Relaxed structures: Ti2IrNiSi2

A uniaxial stress strained Ti2IrNiSi2 along [001]. Positive strain is tensile. Indices refer to the conventional cell of the ordered crystal (P21/m). The atoms and the rest of the lattice relaxed, so that the only stress is the imposed one.

Ti2IrNiSi2 (P21/m), -1.5% uniaxial strain along [001], relaxed in PBE:
{"group": "P2_1/m", "cell": {"a": 6.251, "b": 3.783, "c": 7.055, "beta": 90.4}, "sites": [["Ir", "2e", 0.1544, 0.75, 0.4371], ["Ni", "2e", 0.3577, 0.25, 0.9424], ["Si", "2e", 0.2359, 0.25, 0.6339], ["Si", "2e", 0.274, 0.75, 0.112], ["Ti", "2e", 0.0128, 0.75, 0.8215], ["Ti", "2e", 0.4724, 0.25, 0.3202]]}

Ti2IrNiSi2 (P21/m), -0.75% uniaxial strain along [001], relaxed in PBE:
{"group": "P2_1/m", "cell": {"a": 6.241, "b": 3.77, "c": 7.109, "beta": 90.4}, "sites": [["Ir", "2e", 0.1549, 0.75, 0.4362], ["Ni", "2e", 0.3573, 0.25, 0.942], ["Si", "2e", 0.2358, 0.25, 0.6341], ["Si", "2e", 0.2736, 0.75, 0.1125], ["Ti", "2e", 0.0145, 0.75, 0.8217], ["Ti", "2e", 0.4715, 0.25, 0.3208]]}

Ti2IrNiSi2 (P21/m), +0.75% uniaxial strain along [001], relaxed in PBE:
{"group": "P2_1/m", "cell": {"a": 6.222, "b": 3.744, "c": 7.216, "beta": 90.39}, "sites": [["Ir", "2e", 0.1559, 0.75, 0.4344], ["Ni", "2e", 0.3564, 0.25, 0.9412], ["Si", "2e", 0.2356, 0.25, 0.6344], ["Si", "2e", 0.2732, 0.75, 0.1133], ["Ti", "2e", 0.0176, 0.75, 0.8225], ["Ti", "2e", 0.4698, 0.25, 0.322]]}

Ti2IrNiSi2 (P21/m), +1.5% uniaxial strain along [001], relaxed in PBE:
{"group": "P2_1/m", "cell": {"a": 6.213, "b": 3.731, "c": 7.27, "beta": 90.38}, "sites": [["Ir", "2e", 0.1564, 0.75, 0.4335], ["Ni", "2e", 0.356, 0.25, 0.9407], ["Si", "2e", 0.2354, 0.25, 0.6345], ["Si", "2e", 0.2731, 0.75, 0.1137], ["Ti", "2e", 0.019, 0.75, 0.823], ["Ti", "2e", 0.4691, 0.25, 0.3227]]}

Ti2IrNiSi2 (P21/m), +1.5% uniaxial strain along [001], other dimensions held, relaxed in PBE:
{"group": "P2_1/m", "cell": {"a": 6.231, "b": 3.757, "c": 7.27, "beta": 90.4}, "sites": [["Ir", "2e", 0.1562, 0.75, 0.434], ["Ni", "2e", 0.356, 0.25, 0.9409], ["Si", "2e", 0.2351, 0.25, 0.6339], ["Si", "2e", 0.2731, 0.75, 0.1136], ["Ti", "2e", 0.0182, 0.75, 0.8223], ["Ti", "2e", 0.4694, 0.25, 0.3223]]}
